Relaxed structures: TiAl2

In TiAl2, every Al atom was replaced by Si, Ge or In. Each began in the structure of TiAl2, and the atoms and the lattice relaxed within its symmetry.

TiAl2 (I4/mmm), relaxed in PBEsol (VASP):
{"group": "I4/mmm", "cell": {"a": 2.863, "c": 11.623}, "sites": [["Al", "4e", 0, 0, 0.3362], ["Ti", "2a", 0, 0, 0]]}

TiAl2 (I4/mmm), relaxed in WC (GPAW):
{"group": "I4/mmm", "cell": {"a": 2.864, "c": 11.651}, "sites": [["Al", "4e", 0, 0, 0.3361], ["Ti", "2a", 0, 0, 0]]}

TiAl2 (I4/mmm), relaxed in LDA (CP2K):
{"group": "I4/mmm", "cell": {"a": 2.825, "c": 11.515}, "sites": [["Al", "4e", 0, 0, 0.3359], ["Ti", "2a", 0, 0, 0]]}

TiSi2 (I4/mmm), unstable to distortion according to a learned potential, relaxed in PBEsol (VASP):
{"group": "I4/mmm", "cell": {"a": 3.176, "c": 8.296}, "sites": [["Si", "4e", 0, 0, 0.328], ["Ti", "2a", 0, 0, 0]]}

TiSi2 (I4/mmm), unstable to distortion according to a learned potential, relaxed in LDA (CP2K):
{"group": "I4/mmm", "cell": {"a": 3.16, "c": 8.229}, "sites": [["Si", "4e", 0, 0, 0.3281], ["Ti", "2a", 0, 0, 0]]}

TiGe2 (I4/mmm), unstable to distortion according to a learned potential, relaxed in PBEsol (VASP):
{"group": "I4/mmm", "cell": {"a": 2.751, "c": 13.258}, "sites": [["Ge", "4e", 0, 0, 0.35], ["Ti", "2a", 0, 0, 0]]}

TiGe2 (I4/mmm), unstable to distortion according to a learned potential, relaxed in LDA (CP2K):
{"group": "I4/mmm", "cell": {"a": 2.723, "c": 13.192}, "sites": [["Ge", "4e", 0, 0, 0.3504], ["Ti", "2a", 0, 0, 0]]}

TiIn2 (I4/mmm), unstable to distortion according to a learned potential, relaxed in PBEsol (VASP):
{"group": "I4/mmm", "cell": {"a": 3.11, "c": 12.782}, "sites": [["In", "4e", 0, 0, 0.3486], ["Ti", "2a", 0, 0, 0]]}

TiIn2 (I4/mmm), unstable to distortion according to a learned potential, relaxed in WC (GPAW):
{"group": "I4/mmm", "cell": {"a": 3.092, "c": 12.896}, "sites": [["In", "4e", 0, 0, 0.3485], ["Ti", "2a", 0, 0, 0]]}

TiIn2 (I4/mmm), unstable to distortion according to a learned potential, relaxed in r2SCAN (VASP):
{"group": "I4/mmm", "cell": {"a": 3.12, "c": 13.022}, "sites": [["In", "4e", 0, 0, 0.3492], ["Ti", "2a", 0, 0, 0]]}

TiIn2 (I4/mmm), unstable to distortion according to a learned potential, relaxed in LDA (CP2K):
{"group": "I4/mmm", "cell": {"a": 3.073, "c": 12.732}, "sites": [["In", "4e", 0, 0, 0.349], ["Ti", "2a", 0, 0, 0]]}

TiSi2 (I4/mmm), held on the lattice of TiAl2, relaxed in PBEsol (VASP):
{"group": "I4/mmm", "cell": {"a": 2.864, "c": 11.617}, "sites": [["Si", "4e", 0, 0, 0.3407], ["Ti", "2a", 0, 0, 0]]}

TiSi2 (I4/mmm), held on the lattice of TiAl2, relaxed in LDA (CP2K):
{"group": "I4/mmm", "cell": {"a": 2.825, "c": 11.516}, "sites": [["Si", "4e", 0, 0, 0.3409], ["Ti", "2a", 0, 0, 0]]}
